Computed properties of TlKS (Pnma)

TlKS was modelled from RbKS (Pnma) by replacing Rb by Tl.

Method
We optimised the atoms and lattice with plane-wave r2SCAN in VASP, keeping the symmetry. We then ran the hybrid HSE06 (VASP) on the result. For comparison we relaxed it with PBEsol (GPAW).

Computing times, on virtual CPUs of a shared Intel Xeon server
Method | k-points | One run
r2SCAN (VASP) | 3×5×3 | not given
r2SCAN (GPAW) | 3×5×3 | 7.1 min on 8 CPUs
PBEsol (GPAW) | 3×5×3 | 3.4 min on 2 CPUs
MS-PBEl (VASP) | 3×5×3 | not given
SCAN (VASP) | 3×5×3 | not given
DD-PBE0 (VASP) | 2×3×2 | not given
HSE06 (VASP) | 2×3×2 | not given
One run is the wall time to compute the 12-atom cell from scratch, at fixed geometry with those k-points, plus any analysis of its bands, orbitals and charges, which differs between methods. One run of DD-PBE0 (VASP) leaves out the run for its permittivity. Semilocal runs correct the energies, forces and stresses of HSE06 (VASP) for a coarse k-mesh, and a single run's time leaves them out.

The cell's proportions changed by 25% as it relaxed. Spin-orbit coupling is left out of the properties listed below, though the crystal holds Tl. The formation energy's elemental references include the S8 molecule. The HSE06 k-mesh is coarse, which can put its gap about 0.05 eV off.

Structure
The crystal is orthorhombic (Pnma). Its primitive cell in POSCAR format:
TlKS
1.0
7.2925 0 0
0 4.8314 0
0 0 10.3851
S K Tl
4 4 4
Direct
0.7108 0.25 0.4321
0.2892 0.75 0.5679
0.7892 0.75 0.9321
0.2108 0.25 0.0679
0.6434 0.25 0.1143
0.3566 0.75 0.8857
0.8566 0.75 0.6143
0.1434 0.25 0.3857
0.4883 0.25 0.6553
0.5117 0.75 0.3447
0.0117 0.75 0.1553
0.9883 0.25 0.8447

Stability
At 0 K, PBEsol finds no imaginary vibration at the zone centre.

Properties
Band gap (eV): r2SCAN gives 1.63, HSE06 gives 1.96, PBEsol gives 1.19
Formation energy (eV/atom): r2SCAN gives −0.876, PBEsol gives −0.717
Volume per atom (Å³): r2SCAN gives 30.49, PBEsol gives 29.05
Bulk modulus (GPa): r2SCAN gives 16, PBEsol gives 15

In r2SCAN the valence edge is mainly S p; the conduction edge is mainly Tl p. MS-PBEl in the program VASP disagrees on the volume per atom, giving 33.29 Å³. LDA in the program VASP disagrees on the volume per atom, giving 26.82 Å³.